Computed properties of SbB5N6 (R32)

SbB5N6 was derived from AlB5N6 (R32; itself made from BN by substitution) by replacing Al by Sb.

How was it computed?
The geometry is from PBE+D3(BJ) (VASP, 520 eV cutoff) under symmetry constraints.

Computing times, on virtual CPUs of a shared server
Method | k-points | One run
PBE+D3(BJ) (VASP) | 9×9×9 | 4.3 min on 2 CPUs
One run is the wall time to compute the 12-atom cell from scratch, at fixed geometry with those k-points, plus any analysis of its bands, orbitals and charges, which differs between methods.

A machine-learned potential finds that this structure, once disturbed, distorts and gains at least 409 meV per atom. The density of states is a broadened average over interpolated bands, and can be 20% or more from the value at the Fermi level itself. The orbitals' densities at the program's own Fermi level add up to more than the PBE+D3(BJ) density of states. Two such values in three are over 10% too low, and some by half.

What does the calculation predict?
Formation energy (eV/atom): PBE+D3(BJ) gives −0.472
Volume per atom (Å³): PBE+D3(BJ) gives 10.43
Density of states within 0.4 eV of E_F (states/eV per atom): PBE+D3(BJ) gives 0.36

It has no band gap in PBE+D3(BJ), and the states at the Fermi level are mainly N p and Sb p.

Where are the atoms?
The crystal is trigonal (R32). Its primitive cell in fractional coordinates:
a, b, c = 4.686, 4.686, 7.116 Å; α, β, γ = 109.22°, 90°, 60°
B 0.6666 0.6669 0.0003
B 0.1667 0.3333 0.5
B 0.3334 0.3332 0.9997
B 0.8333 0 0.5
B 0.5 0.6667 0.5
N 0 0.5578 0
N 0.8333 0.6667 0.5
N 0.5578 0.4422 0
N 0.5 0.3333 0.5
N 0.4422 0 0
N 0.1667 0 0.5
Sb 0 0 0